Relaxed structures: Hg3SeTe2

One point defect at a time was put into Hg3SeTe2: Hg-on-Se antisite (site 2 of 2); Te vacancy (site 1 of 4); O interstitial. The perfect cell has 36 atoms. Its lattice was held, and the atoms relaxed.

A neutral Hg-on-Se antisite (site 2 of 2) in Hg3SeTe2 (P3m1), 36-atom cell, spin-polarized, relaxed in r2SCAN:
{"group": "P31m", "cell": {"a": 7.899, "c": 22.315}, "sites": [["Hg", "1a", 0, 0, 0.3812], ["Hg", "1a", 0, 0, 0.5191], ["Hg", "1a", 0, 0, 0.9955], ["Hg", "2b", "1/3", "2/3", 0.4936], ["Hg", "2b", "1/3", "2/3", 0.9954], ["Hg", "3c", 0, 0.3331, 0.8244], ["Hg", "3c", 0, 0.3454, 0.3414], ["Hg", "3c", 0, 0.6639, 0.6734], ["Hg", "3c", 0, 0.6725, 0.1672], ["Se", "2b", "1/3", "2/3", 0.3756], ["Se", "3c", 0, 0.3316, 0.7034], ["Te", "1a", 0, 0, 0.8685], ["Te", "2b", "1/3", "2/3", 0.8683], ["Te", "3c", 0, 0.3357, 0.2132], ["Te", "3c", 0, 0.6581, 0.5431], ["Te", "3c", 0, 0.6665, 0.0404]]}

A neutral Hg-on-Se antisite (site 2 of 2) in Hg3SeTe2 (P3m1), 36-atom cell, spin-polarized, relaxed in PBEsol:
{"group": "P31m", "cell": {"a": 7.827, "c": 22.108}, "sites": [["Hg", "1a", 0, 0, 0.381], ["Hg", "1a", 0, 0, 0.5157], ["Hg", "1a", 0, 0, 0.9954], ["Hg", "2b", "1/3", "2/3", 0.4942], ["Hg", "2b", "1/3", "2/3", 0.9957], ["Hg", "3c", 0, 0.3334, 0.8244], ["Hg", "3c", 0, 0.3456, 0.3414], ["Hg", "3c", 0, 0.6656, 0.6728], ["Hg", "3c", 0, 0.6724, 0.1674], ["Se", "2b", "1/3", "2/3", 0.3758], ["Se", "3c", 0, 0.3327, 0.7035], ["Te", "1a", 0, 0, 0.8687], ["Te", "2b", "1/3", "2/3", 0.8688], ["Te", "3c", 0, 0.3359, 0.2134], ["Te", "3c", 0, 0.6588, 0.5432], ["Te", "3c", 0, 0.6666, 0.0407]]}

A neutral Te vacancy (site 1 of 4) in Hg3SeTe2 (P3m1), 36-atom cell, relaxed in r2SCAN (doubtful: the cell, or its vacuum, may be too small for this result):
{"group": "P31m", "cell": {"a": 7.899, "c": 22.315}, "sites": [["Hg", "1a", 0, 0, 0.4961], ["Hg", "1a", 0, 0, 0.8699], ["Hg", "2b", "1/3", "2/3", 0.0363], ["Hg", "2b", "1/3", "2/3", 0.4986], ["Hg", "3c", 0, 0.3355, 0.3419], ["Hg", "3c", 0, 0.4053, 0.8214], ["Hg", "3c", 0, 0.6549, 0.6703], ["Hg", "3c", 0, 0.6739, 0.1673], ["Se", "1a", 0, 0, 0.3784], ["Se", "2b", "1/3", "2/3", 0.3803], ["Se", "3c", 0, 0.3268, 0.7081], ["Te", "2b", "1/3", "2/3", 0.8844], ["Te", "3c", 0, 0.3387, 0.2161], ["Te", "3c", 0, 0.6682, 0.5449], ["Te", "3c", 0, 0.7036, 0.0421]]}

A neutral Te vacancy (site 1 of 4) in Hg3SeTe2 (P3m1), 36-atom cell, relaxed in PBEsol (doubtful: the cell, or its vacuum, may be too small for this result):
{"group": "P31m", "cell": {"a": 7.827, "c": 22.108}, "sites": [["Hg", "1a", 0, 0, 0.4964], ["Hg", "1a", 0, 0, 0.8539], ["Hg", "2b", "1/3", "2/3", 0.0335], ["Hg", "2b", "1/3", "2/3", 0.4986], ["Hg", "3c", 0, 0.3351, 0.3439], ["Hg", "3c", 0, 0.3973, 0.8232], ["Hg", "3c", 0, 0.6607, 0.6716], ["Hg", "3c", 0, 0.6704, 0.1678], ["Se", "1a", 0, 0, 0.3777], ["Se", "2b", "1/3", "2/3", 0.3794], ["Se", "3c", 0, 0.3298, 0.7084], ["Te", "2b", "1/3", "2/3", 0.8863], ["Te", "3c", 0, 0.3371, 0.2165], ["Te", "3c", 0, 0.6681, 0.5453], ["Te", "3c", 0, 0.7075, 0.0421]]}

A neutral O interstitial in Hg3SeTe2 (P3m1), 36-atom cell, relaxed in r2SCAN:
37
Lattice="6.841 -3.9497 0 0 -7.8993 0 0 0 -22.3146" pbc="T T T"
Hg 6.816 -11.83 -22.261
Hg 2.283 -3.988 -22.275
Hg 4.338 -8.027 -22.155
Te 2.263 -3.966 -19.45
Te 4.488 -7.94 -19.373
Te 6.819 -3.957 -19.441
Hg 6.827 -9.219 -18.451
Hg 4.546 -5.276 -18.449
Hg 2.205 -1.364 -18.373
Se 6.839 -9.201 -15.785
Se 4.571 -5.275 -15.783
Se 2.275 -1.32 -15.734
Hg 2.273 -6.564 -15.046
Hg 6.834 -6.586 -14.959
Hg 4.574 -2.648 -15.046
Te 4.599 -10.537 -12.207
Te 2.294 -6.553 -12.207
Te 0.086 -2.583 -12.138
Hg 4.599 -7.879 -11.362
Hg 0.026 -7.832 -11.119
Hg 2.354 -3.963 -11.131
Se 4.844 -7.732 -8.627
Se 0.17 -7.831 -8.488
Se 2.422 -3.839 -8.499
Hg 0.253 -5.248 -7.849
Hg 4.702 -5.045 -7.843
Hg 2.86 -8.891 -7.661
O 1.615 -1.724 -6.108
Te 6.798 -9.149 -4.929
Te 4.587 -5.325 -4.926
Te 2.109 -1.416 -4.275
Hg 2.234 -6.499 -3.941
Hg 4.616 -2.706 -3.923
Hg 6.531 -6.752 -3.458
Te 2.225 -6.598 -1.034
Te 4.527 -2.676 -1.025
Te 6.7 -6.664 -0.713

A neutral O interstitial in Hg3SeTe2 (P3m1), 36-atom cell, relaxed in PBEsol:
37
Lattice="6.7785 -3.9136 0 0 -7.8271 0 0 0 -22.1083" pbc="T T T"
Hg 6.755 -11.709 -22.059
Hg 2.274 -3.962 -22.077
Hg 4.302 -7.954 -21.946
Te 2.25 -3.929 -19.277
Te 6.762 -3.913 -19.264
Te 4.455 -7.862 -19.188
Hg 6.773 -9.131 -18.275
Hg 4.51 -5.22 -18.276
Hg 2.191 -1.349 -18.214
Se 0.011 -5.203 -15.631
Se 4.537 -5.218 -15.631
Se 2.26 -1.308 -15.592
Hg 4.538 -10.439 -14.899
Hg 2.267 -6.509 -14.902
Hg 6.776 -6.524 -14.83
Te 4.57 -10.41 -12.089
Te 2.307 -6.499 -12.092
Te 0.098 -2.553 -12.03
Hg 4.592 -7.787 -11.175
Hg 0.04 -7.753 -11.05
Hg 2.346 -3.922 -11.063
Se 4.723 -7.707 -8.494
Se 0.153 -7.722 -8.428
Se 2.427 -3.843 -8.441
Hg 2.596 -8.95 -7.824
Hg 0.201 -5.124 -7.715
Hg 4.703 -5.087 -7.709
O 1.508 -1.779 -6.042
Te 6.772 -9.028 -4.855
Te 4.578 -5.244 -4.85
Te 2.091 -1.398 -4.26
Hg 4.588 -10.453 -3.895
Hg 2.248 -6.448 -3.915
Hg 6.502 -6.652 -3.385
Te 2.214 -6.544 -1.039
Te 4.488 -2.644 -1.026
Te 6.645 -6.6 -0.666
